Computed properties of Sc3RhGaAl2SnGe (Pm)

This crystal was modelled from Sc3RhGaAl2Ge2 (Amm2) by replacing 50% of the Ge by Sn in an ordered pattern.

How was it computed?
The geometry is from r2SCAN (our DFT code, 500 eV cutoff) under symmetry constraints. Values from the hybrid HSE06 (our DFT code) and the machine-learned potential SevenNet-0 follow a separate relaxation.

Computing times, on virtual CPUs of a shared AMD EPYC server
Method | k-points | One run
r2SCAN (our DFT code) | 8×6×6 | 2.9 min on 1 CPU
LAK (VASP) | 8×6×6 | not given
HSE06 (our DFT code) | 8×6×6 | 80 s on 8 CPUs
HSE12 (our DFT code) | 8×6×6 | 84 s on 8 CPUs
SevenNet-0 | n/a | under 1 s on 1 CPU
One run is the wall time to compute the 9-atom cell from scratch, at fixed geometry with those k-points, plus any analysis of its bands, orbitals and charges, which differs between methods.

HSE06 tends to make a metal's bands too wide and its moments too large, so a GGA is often nearer to measurement. The density of states is a broadened average over interpolated bands, and can be 20% or more from the value at the Fermi level itself.

Where are the atoms?
The crystal is monoclinic (Pm). Its primitive cell in extended XYZ format, in Å:
9
Lattice="4.1044 0 0 0 5.8803 3.4223 0 -5.8717 3.4075" pbc="T T T"
Al 2.052 1.384 4.745
Al 2.052 -1.312 4.85
Sc 0 -0.06 6.78
Sc 0 2.423 2.679
Sc 0 -2.332 2.55
Ga 2.052 -0.064 2.412
Sn 2.052 -3.904 3.997
Ge 2.052 3.907 3.999
Rh 0 0.003 4.037

What does the calculation predict?
Property | r2SCAN | HSE06 | SevenNet-0
Formation energy (eV/atom) | −0.826 | −0.879 | −0.774
Volume per atom (Å³) | 18.30 | 18.27 | 18.58
Bulk modulus (GPa) | 102 | n/a | 80
Density of states within 0.4 eV of E_F (states/eV per atom) | 0.34 | 0.26 | n/a
Shear modulus (GPa) | 69 | n/a | 21
Debye temperature from elasticity (K) | 439 | n/a | 247

It has no band gap in r2SCAN, and the states at the Fermi level are mainly Sc d. It has none in HSE06 or HSE12 either.

What is known of its stability?
At 0 K, PBEsol in our DFT code finds no imaginary vibration at the zone centre. Its r2SCAN energy of mixing from Sc3RhGaAl2Ge2 and Sc3RhGaAl2Sn2 in the Amm2 structure is +10 meV/atom.